Relaxed structures: SnBiSbTe4

In a sheet of SnBiSbTe4, a fraction x of the Bi atoms was replaced by Sc. Every composition used one cell of 14 atoms with 2 of these sites, and the atoms and the in-plane lattice relaxed.

A sheet of Sn2ScBiSb2Te8, relaxed in PBEsol (GPAW):
14
Lattice="4.2676 0 0 0 7.4207 0 0 0 23.95" pbc="T T F"
Te 1.067 1.925 6.411
Te 3.201 5.513 6.426
Bi 3.201 0.63 8.141
Sb 1.067 4.331 8.078
Te 3.201 3.136 10.125
Te 1.067 6.761 10.152
Sn 1.067 1.859 11.913
Sn 3.201 5.584 12.128
Te 1.067 4.359 13.949
Te 3.201 0.593 13.959
Sc 1.067 6.755 15.647
Sb 3.201 3.116 16.004
Te 3.201 5.689 17.299
Te 1.067 1.694 17.418

A sheet of SnScSbTe4, relaxed in PBEsol (GPAW):
14
Lattice="4.2045 0 0 0 7.3095 0 0 0 23.7803" pbc="T T F"
Te 3.153 5.665 6.382
Te 1.051 1.667 6.529
Sb 1.051 4.238 7.788
Sc 3.153 0.651 8.255
Te 3.153 3.055 9.923
Te 1.051 6.684 9.921
Sn 1.051 1.813 11.696
Sn 3.153 5.496 12.084
Te 3.153 0.625 13.86
Te 1.051 4.255 13.857
Sc 1.051 6.658 15.526
Sb 3.153 3.072 15.993
Te 3.153 5.642 17.251
Te 1.051 1.644 17.398
